Relaxed structures: TiRh2

Films of TiRh2 were cut with (010) or (100) faces. Each has the bulk's composition, and bare surfaces. The in-plane lattice was held at the bulk's, and all atoms relaxed.

TiRh2 (Cmmm), relaxed in r2SCAN:
{"group": "Cmmm", "cell": {"a": 3.843, "b": 11.919, "c": 3.727}, "sites": [["Rh", "2a", 0, 0, 0], ["Rh", "2c", 0, 0.5, 0.5], ["Rh", "4j", 0, 0.1669, 0.5], ["Ti", "4i", 0, 0.3471, 0]]}

TiRh2 (Cmmm), relaxed in PBEsol:
{"group": "Cmmm", "cell": {"a": 3.82, "b": 11.832, "c": 3.714}, "sites": [["Rh", "2a", 0, 0, 0], ["Rh", "2c", 0, 0.5, 0.5], ["Rh", "4j", 0, 0.1667, 0.5], ["Ti", "4i", 0, 0.3466, 0]]}

The (010) surface of TiRh2 (Cmmm), 11.8 Å film, relaxed in r2SCAN:
12
Lattice="3.7271 0 0 0 3.8435 0 0 0 22.8599" pbc="T T F"
Rh 1.864 1.922 6.497
Ti 0 0 6.68
Rh 0 1.922 8.439
Rh 1.864 0 8.454
Ti 0 0 10.281
Rh 1.864 1.922 10.436
Rh 1.864 0 12.424
Ti 0 1.922 12.579
Rh 0 0 14.421
Rh 1.864 1.922 14.405
Ti 0 1.922 16.18
Rh 1.864 0 16.363

The (010) surface of TiRh2 (Cmmm), 11.8 Å film, relaxed in PBEsol:
12
Lattice="3.7141 0 0 0 3.8196 0 0 0 22.8599" pbc="T T F"
Rh 1.857 1.91 6.54
Ti 0 0 6.702
Rh 1.857 0 8.474
Rh 0 1.91 8.466
Ti 0 0 10.295
Rh 1.857 1.91 10.44
Rh 1.857 0 12.42
Ti 0 1.91 12.565
Rh 0 0 14.394
Rh 1.857 1.91 14.386
Ti 0 1.91 16.158
Rh 1.857 0 16.32

The (100) surface of TiRh2 (Cmmm), 7.6 Å film, relaxed in r2SCAN:
24
Lattice="11.9191 0 0 0 3.7271 0 0 0 18.7293" pbc="T T F"
Rh 5.96 0 6.455
Rh 0 1.864 6.5
Rh 3.813 1.864 6.566
Rh 8.106 1.864 6.566
Ti 1.849 0 6.677
Ti 10.071 0 6.677
Ti 4.164 0 8.325
Ti 7.755 0 8.325
Rh 5.96 1.864 8.317
Rh 0 0 8.453
Rh 1.955 1.864 8.47
Rh 9.964 1.864 8.47
Rh 5.96 0 10.276
Rh 4.004 1.864 10.259
Rh 7.915 1.864 10.259
Ti 1.795 0 10.404
Ti 10.124 0 10.404
Rh 0 1.864 10.413
Ti 4.111 0 12.052
Ti 7.808 0 12.052
Rh 2.147 1.864 12.164
Rh 5.96 1.864 12.229
Rh 9.772 1.864 12.164
Rh 0 0 12.274

The (100) surface of TiRh2 (Cmmm), 7.6 Å film, relaxed in PBEsol:
24
Lattice="11.8317 0 0 0 3.7141 0 0 0 18.7293" pbc="T T F"
Rh 5.916 0 6.49
Rh 0 1.857 6.518
Rh 3.817 1.857 6.591
Rh 8.014 1.857 6.591
Ti 1.855 0 6.674
Ti 9.976 0 6.674
Ti 4.128 0 8.347
Ti 7.703 0 8.347
Rh 5.916 1.857 8.344
Rh 0 0 8.439
Rh 1.944 1.857 8.462
Rh 9.888 1.857 8.462
Rh 5.916 0 10.29
Rh 3.972 1.857 10.267
Rh 7.86 1.857 10.267
Ti 1.787 0 10.383
Ti 10.044 0 10.383
Rh 0 1.857 10.385
Ti 4.061 0 12.055
Ti 7.771 0 12.055
Rh 2.099 1.857 12.138
Rh 9.733 1.857 12.138
Rh 0 0 12.24
Rh 5.916 1.857 12.211
